Relaxed structures: Cd3ZnTe4

In Cd3ZnTe4, a fraction x of the Te atoms was replaced by Se. Every composition used one cell of 8 atoms with 4 of these sites, and the atoms and the lattice relaxed.

Cd3ZnTe4 (I-42m), relaxed in PBEsol (GPAW):
{"group": "I-42m", "cell": {"a": 6.367, "c": 12.715}, "sites": [["Cd", "2a", 0, 0, 0], ["Cd", "4d", 0, 0.5, 0.25], ["Te", "8i", 0.2383, 0.2383, 0.62], ["Zn", "2b", 0, 0, 0.5]]}

Cd3ZnTe4 (I-42m), relaxed in rMS-RPBEl (VASP):
{"group": "I-42m", "cell": {"a": 6.483, "c": 12.942}, "sites": [["Cd", "2a", 0, 0, 0], ["Cd", "4d", 0, 0.5, 0.25], ["Te", "8i", 0.238, 0.238, 0.6199], ["Zn", "2b", 0, 0, 0.5]]}

Cd3ZnTe4 (I-42m), relaxed in vdW-DF-cx (SIESTA):
{"group": "I-42m", "cell": {"a": 6.438, "c": 12.888}, "sites": [["Cd", "2a", 0, 0, 0], ["Cd", "4d", 0, 0.5, 0.25], ["Te", "8i", 0.2393, 0.2393, 0.6204], ["Zn", "2b", 0, 0, 0.5]]}

Cd3ZnTe2Se2 (C2), relaxed in r2SCAN (GPAW):
{"group": "C2", "cell": {"a": 13.821, "b": 6.222, "c": 6.215, "beta": 116.18}, "sites": [["Cd", "2a", 0, 0.021, 0], ["Cd", "4c", 0.2499, 0.503, 0.2713], ["Se", "4c", 0.1188, 0.2622, 0.382], ["Te", "4c", 0.1198, 0.7359, 0.8565], ["Zn", "2b", 0, 0.4769, 0.5]]}

Cd3ZnTe2Se2 (C2), relaxed in rMS-RPBEl (VASP):
{"group": "C2", "cell": {"a": 13.954, "b": 6.278, "c": 6.277, "beta": 116.29}, "sites": [["Cd", "2a", 0, 0.0185, 0], ["Cd", "4c", 0.2499, 0.505, 0.2684], ["Se", "4c", 0.1194, 0.2624, 0.3807], ["Te", "4c", 0.1195, 0.7365, 0.855], ["Zn", "2b", 0, 0.4736, 0.5]]}

Cd3ZnTe2Se2 (C2), relaxed in vdW-DF-cx (SIESTA):
{"group": "C2", "cell": {"a": 13.851, "b": 6.238, "c": 6.228, "beta": 116.1}, "sites": [["Cd", "2a", 0, 0.0218, 0], ["Cd", "4c", 0.2498, 0.5037, 0.2711], ["Se", "4c", 0.1197, 0.2603, 0.3807], ["Te", "4c", 0.1201, 0.7374, 0.8577], ["Zn", "2b", 0, 0.4754, 0.5]]}

Cd3ZnSe4 (I-42m), relaxed in PBEsol (GPAW):
{"group": "I-42m", "cell": {"a": 5.964, "c": 11.903}, "sites": [["Cd", "2a", 0, 0, 0], ["Cd", "4d", 0, 0.5, 0.25], ["Se", "8i", 0.2367, 0.2367, 0.6192], ["Zn", "2b", 0, 0, 0.5]]}

Cd3ZnSe4 (I-42m), relaxed in rMS-RPBEl (VASP):
{"group": "I-42m", "cell": {"a": 6.073, "c": 12.116}, "sites": [["Cd", "2a", 0, 0, 0], ["Cd", "4d", 0, 0.5, 0.25], ["Se", "8i", 0.2364, 0.2364, 0.6191], ["Zn", "2b", 0, 0, 0.5]]}
